BaSrPd2Zn2 (P-3m1)

This crystal was derived from BaSrAg2Zn2 (P-3m1) by replacing Ag by Pd.

How was it computed?
We optimised the atoms and lattice with plane-wave r2SCAN in our DFT code, keeping the symmetry. For comparison we relaxed it with the hybrid HSE06 (our DFT code).

Computing times, on virtual CPUs of a shared AMD EPYC server
Method | k-points | One run
r2SCAN (our DFT code) | 9×9×4 | 40 s on 1 CPU
r2SCAN+SOC (our DFT code) | 9×9×4 | 93 s on 1 CPU
MS-B86bl (VASP) | 9×9×4 | not given
HSE06 (our DFT code) | 7×7×3 | 60 s on 2 CPUs
One run is the wall time to compute the 6-atom cell from scratch, at fixed geometry with those k-points, plus any analysis of its bands, orbitals and charges, which differs between methods.

The plasma energy is the unscreened one, from the bands' slopes on the Fermi surface, which was sampled on a fine grid of its own, and not on the k-mesh. It is not the plasmon's energy, which is shifted by transitions between bands. Among metals that have been measured, Drude fits to optical data mostly come within 10% of such values for simple and noble metals. They are up to about 40% lower for transition metals and their compounds, and lower still for strongly correlated ones. The mean over directions is a root mean square, and can be far from the value in any one direction: here the values in the basal plane and along c differ by a factor of up to 2.0. The resistivity is only the part that phonons cause in a perfect, ordered crystal, by the Boltzmann equation with harmonic phonons and no thermal expansion. In tests, half of 74 compounds measured 1.1 to 2 times r2SCAN's value, or 1.2 to 2.1 times PBEsol's, in part from their defects. A quarter measured more, carbides often several times as much, and a few about a third less than was computed. The mean over directions is the inverse of the mean conductivity, and is near a polycrystal's value. HSE06 tends to make a metal's bands too wide and its moments too large, so a GGA is often nearer to measurement.

Where are the atoms?
The crystal is trigonal (P-3m1). Its primitive cell in POSCAR format:
BaSrPd2Zn2
1.0
4.4355 0 0
-2.2178 3.8413 0
0 0 8.8708
Zn Sr Pd Ba
2 1 2 1
Direct
0.3333 0.6667 0.7343
0.6667 0.3333 0.2657
0 0 0.5
0.3333 0.6667 0.2637
0.6667 0.3333 0.7363
0 0 0

What does the calculation predict?
Property | Method and value
Formation energy (eV/atom) | r2SCAN gives −0.560, HSE06 gives −0.614
Volume per atom (Å³) | r2SCAN gives 25.19, HSE06 gives 25.86
Resistivity from phonons at 300 K (mean over directions), in μΩ cm | r2SCAN gives 15.5
Drude plasma energy (mean over directions), in eV | r2SCAN gives 4.40

It has no band gap in r2SCAN. It has none in HSE06 either. LDA in the program VASP disagrees on the volume per atom, giving 23.33 Å³.

What is known of its stability?
At 0 K, r2SCAN finds no imaginary vibration in a supercell of 108 atoms.